Relaxed structures: MgCdHg2Se4

The Mg and Hg atoms of MgCdHg2Se4 were arranged in different patterns on the sites that they share. All patterns used one cell of 16 atoms with 6 of these sites, and the atoms and the lattice relaxed.

MgCdHg2Se4 (P3m1), P3m1 order with 20% unlike pairs, relaxed in HSE06 (VASP):
{"group": "P3m1", "cell": {"a": 4.333, "c": 14.085}, "sites": [["Cd", "1c", "2/3", "1/3", 0.0049], ["Hg", "1a", 0, 0, 0.7503], ["Hg", "1c", "2/3", "1/3", 0.494], ["Mg", "1a", 0, 0, 0.2518], ["Se", "1a", 0, 0, 0.0684], ["Se", "1a", 0, 0, 0.5599], ["Se", "1c", "2/3", "1/3", 0.3038], ["Se", "1c", "2/3", "1/3", 0.8152]]}

MgCdHg2Se4 (P3m1), P3m1 order with 20% unlike pairs, relaxed in PBEsol (VASP):
{"group": "P3m1", "cell": {"a": 4.31, "c": 13.991}, "sites": [["Cd", "1c", "2/3", "1/3", 0.9952], ["Hg", "1a", 0, 0, 0.2493], ["Hg", "1c", "2/3", "1/3", 0.5057], ["Mg", "1a", 0, 0, 0.7482], ["Se", "1a", 0, 0, 0.4396], ["Se", "1a", 0, 0, 0.9328], ["Se", "1c", "2/3", "1/3", 0.1846], ["Se", "1c", "2/3", "1/3", 0.6962]]}

MgCdHg2Se4 (P3m1), P3m1 order with 20% unlike pairs, relaxed in r2SCAN (VASP):
{"group": "P3m1", "cell": {"a": 4.331, "c": 14.099}, "sites": [["Cd", "1c", "2/3", "1/3", 0.0052], ["Hg", "1a", 0, 0, 0.7503], ["Hg", "1c", "2/3", "1/3", 0.4934], ["Mg", "1a", 0, 0, 0.2517], ["Se", "1a", 0, 0, 0.0687], ["Se", "1a", 0, 0, 0.5602], ["Se", "1c", "2/3", "1/3", 0.3028], ["Se", "1c", "2/3", "1/3", 0.8161]]}

MgCdHg2Se4 (P3m1), P3m1 order with 40% unlike pairs, relaxed in HSE06 (VASP):
{"group": "P3m1", "cell": {"a": 4.334, "c": 14.08}, "sites": [["Cd", "1a", 0, 0, 0.9994], ["Hg", "1b", "1/3", "2/3", 0.2554], ["Hg", "1b", "1/3", "2/3", 0.7467], ["Mg", "1a", 0, 0, 0.4972], ["Se", "1a", 0, 0, 0.1894], ["Se", "1a", 0, 0, 0.6812], ["Se", "1b", "1/3", "2/3", 0.4456], ["Se", "1b", "1/3", "2/3", 0.9368]]}

MgCdHg2Se4 (P3m1), P3m1 order with 40% unlike pairs, relaxed in PBEsol (VASP):
{"group": "P3m1", "cell": {"a": 4.312, "c": 13.98}, "sites": [["Cd", "1a", 0, 0, 0.9992], ["Hg", "1b", "1/3", "2/3", 0.2548], ["Hg", "1b", "1/3", "2/3", 0.7471], ["Mg", "1a", 0, 0, 0.4968], ["Se", "1a", 0, 0, 0.1889], ["Se", "1a", 0, 0, 0.6821], ["Se", "1b", "1/3", "2/3", 0.4453], ["Se", "1b", "1/3", "2/3", 0.9375]]}

MgCdHg2Se4 (P3m1), P3m1 order with 40% unlike pairs, relaxed in r2SCAN (VASP):
{"group": "P3m1", "cell": {"a": 4.332, "c": 14.091}, "sites": [["Cd", "1c", "2/3", "1/3", 0.0007], ["Hg", "1a", 0, 0, 0.253], ["Hg", "1a", 0, 0, 0.7442], ["Mg", "1c", "2/3", "1/3", 0.5032], ["Se", "1a", 0, 0, 0.0628], ["Se", "1a", 0, 0, 0.5537], ["Se", "1c", "2/3", "1/3", 0.3195], ["Se", "1c", "2/3", "1/3", 0.8112]]}

MgCdHg2Se4 (P3m1), P3m1 order with 30% unlike pairs, relaxed in PBEsol (VASP):
{"group": "P3m1", "cell": {"a": 4.311, "c": 27.974}, "sites": [["Cd", "1a", 0, 0, 0.001], ["Cd", "1a", 0, 0, 0.501], ["Hg", "1a", 0, 0, 0.2468], ["Hg", "1b", "1/3", "2/3", 0.3747], ["Hg", "1b", "1/3", "2/3", 0.6287], ["Hg", "1b", "1/3", "2/3", 0.8746], ["Mg", "1a", 0, 0, 0.7497], ["Mg", "1b", "1/3", "2/3", 0.1217], ["Se", "1a", 0, 0, 0.0957], ["Se", "1a", 0, 0, 0.342], ["Se", "1a", 0, 0, 0.5956], ["Se", "1a", 0, 0, 0.8422], ["Se", "1b", "1/3", "2/3", 0.2144], ["Se", "1b", "1/3", "2/3", 0.4699], ["Se", "1b", "1/3", "2/3", 0.7238], ["Se", "1b", "1/3", "2/3", 0.9698]]}

MgCdHg2Se4 (P3m1), P3m1 order with 30% unlike pairs, relaxed in r2SCAN (VASP):
{"group": "P3m1", "cell": {"a": 4.332, "c": 28.194}, "sites": [["Cd", "1a", 0, 0, 0.0013], ["Cd", "1a", 0, 0, 0.501], ["Hg", "1a", 0, 0, 0.2467], ["Hg", "1b", "1/3", "2/3", 0.3746], ["Hg", "1b", "1/3", "2/3", 0.6292], ["Hg", "1b", "1/3", "2/3", 0.8747], ["Mg", "1a", 0, 0, 0.7498], ["Mg", "1b", "1/3", "2/3", 0.1218], ["Se", "1a", 0, 0, 0.0959], ["Se", "1a", 0, 0, 0.3417], ["Se", "1a", 0, 0, 0.5957], ["Se", "1a", 0, 0, 0.8415], ["Se", "1b", "1/3", "2/3", 0.2136], ["Se", "1b", "1/3", "2/3", 0.4698], ["Se", "1b", "1/3", "2/3", 0.7244], ["Se", "1b", "1/3", "2/3", 0.9698]]}

MgCdHg2Se4 (P3m1), P3m1 order with 10% unlike pairs, relaxed in HSE06 (VASP):
{"group": "P3m1", "cell": {"a": 4.334, "c": 28.16}, "sites": [["Cd", "1c", "2/3", "1/3", 0.0034], ["Cd", "1c", "2/3", "1/3", 0.4939], ["Hg", "1a", 0, 0, 0.1313], ["Hg", "1a", 0, 0, 0.6213], ["Hg", "1a", 0, 0, 0.8768], ["Hg", "1c", "2/3", "1/3", 0.7489], ["Mg", "1a", 0, 0, 0.3706], ["Mg", "1c", "2/3", "1/3", 0.2525], ["Se", "1a", 0, 0, 0.2265], ["Se", "1a", 0, 0, 0.4623], ["Se", "1a", 0, 0, 0.7165], ["Se", "1a", 0, 0, 0.9721], ["Se", "1c", "2/3", "1/3", 0.0985], ["Se", "1c", "2/3", "1/3", 0.344], ["Se", "1c", "2/3", "1/3", 0.5889], ["Se", "1c", "2/3", "1/3", 0.8443]]}

MgCdHg2Se4 (P3m1), P3m1 order with 10% unlike pairs, relaxed in PBEsol (VASP):
{"group": "P3m1", "cell": {"a": 4.31, "c": 27.981}, "sites": [["Cd", "1c", "2/3", "1/3", 0.0033], ["Cd", "1c", "2/3", "1/3", 0.4942], ["Hg", "1a", 0, 0, 0.1308], ["Hg", "1a", 0, 0, 0.6212], ["Hg", "1a", 0, 0, 0.877], ["Hg", "1c", "2/3", "1/3", 0.749], ["Mg", "1a", 0, 0, 0.3708], ["Mg", "1c", "2/3", "1/3", 0.2522], ["Se", "1a", 0, 0, 0.2261], ["Se", "1a", 0, 0, 0.4631], ["Se", "1a", 0, 0, 0.7165], ["Se", "1a", 0, 0, 0.9722], ["Se", "1c", "2/3", "1/3", 0.098], ["Se", "1c", "2/3", "1/3", 0.3442], ["Se", "1c", "2/3", "1/3", 0.589], ["Se", "1c", "2/3", "1/3", 0.8442]]}

MgCdHg2Se4 (P3m1), P3m1 order with 10% unlike pairs, relaxed in r2SCAN (VASP):
{"group": "P3m1", "cell": {"a": 4.332, "c": 28.196}, "sites": [["Cd", "1c", "2/3", "1/3", 0.0036], ["Cd", "1c", "2/3", "1/3", 0.4935], ["Hg", "1a", 0, 0, 0.1317], ["Hg", "1a", 0, 0, 0.6211], ["Hg", "1a", 0, 0, 0.8772], ["Hg", "1c", "2/3", "1/3", 0.749], ["Mg", "1a", 0, 0, 0.3704], ["Mg", "1c", "2/3", "1/3", 0.2526], ["Se", "1a", 0, 0, 0.227], ["Se", "1a", 0, 0, 0.4619], ["Se", "1a", 0, 0, 0.7162], ["Se", "1a", 0, 0, 0.9725], ["Se", "1c", "2/3", "1/3", 0.0984], ["Se", "1c", "2/3", "1/3", 0.344], ["Se", "1c", "2/3", "1/3", 0.5882], ["Se", "1c", "2/3", "1/3", 0.8443]]}
